Computed properties of MgPtF6 (P-31c)

This crystal was derived from ZnIrF6 (P-31c) by replacing Ir by Pt, then replacing Zn by Mg.

Method
Our DFT code relaxed the cell in r2SCAN, with our DFT code's soft PAW datasets, plane waves to 500 eV, Gaussian smearing of 0.1 eV. That geometry also served for the hybrid HSE06 (our DFT code). A copy was also relaxed with PBEsol (our DFT code).

Computing times, on virtual CPUs of a shared AMD EPYC server
Method | k-points | One run
r2SCAN (our DFT code) | 8×8×4 | 87 s on 1 CPU
PBEsol (our DFT code) | 8×8×4 | 46 s on 1 CPU
r2SCAN (our DFT code, second run) | 8×8×4 | 60 s on 2 CPUs
HSE06 (our DFT code) | 8×8×4 | 70 s on 8 CPUs
HSE06 (VASP) | 4×4×2 | not given
One run is the wall time to compute the 16-atom cell from scratch, at fixed geometry with those k-points, plus any analysis of its bands, orbitals and charges, which differs between methods.

Spin-orbit coupling is left out of the properties listed below, though the crystal holds Pt.

Structure
The crystal is trigonal (P-31c). Its primitive cell in fractional coordinates:
a, b, c = 4.898, 4.898, 9.242 Å; α, β, γ = 90°, 90°, 120°
F 0.0151 0.3292 0.1228
F 0.9849 0.6708 0.8772
F 0.6708 0.6859 0.1228
F 0.3292 0.3141 0.8772
F 0.3141 0.9849 0.1228
F 0.6859 0.0151 0.8772
F 0.6708 0.9849 0.3772
F 0.3292 0.0151 0.6228
F 0.3141 0.3292 0.3772
F 0.6859 0.6708 0.6228
F 0.0151 0.6859 0.3772
F 0.9849 0.3141 0.6228
Mg 0.3333 0.6667 0.25
Mg 0.6667 0.3333 0.75
Pt 0 0 0
Pt 0 0 0.5

Mg has 6 F at 1.99 Å; Pt has 6 F at 1.94 Å.

Properties
Property | Method and value
Band gap (eV) | r2SCAN gives 2.93, HSE06 gives 4.62, PBEsol gives 2.34
Formation energy (eV/atom) | r2SCAN gives −2.416, PBEsol gives −2.175
Volume per atom (Å³) | r2SCAN gives 12.00, PBEsol gives 12.20
Highest TO phonon at Γ (cm⁻¹) | PBEsol gives 642

In r2SCAN the gap is direct; the valence edge is mainly F p and Pt d; the conduction edge is mainly Pt d and F p.

Stability
At 0 K, PBEsol finds no imaginary vibration at the zone centre.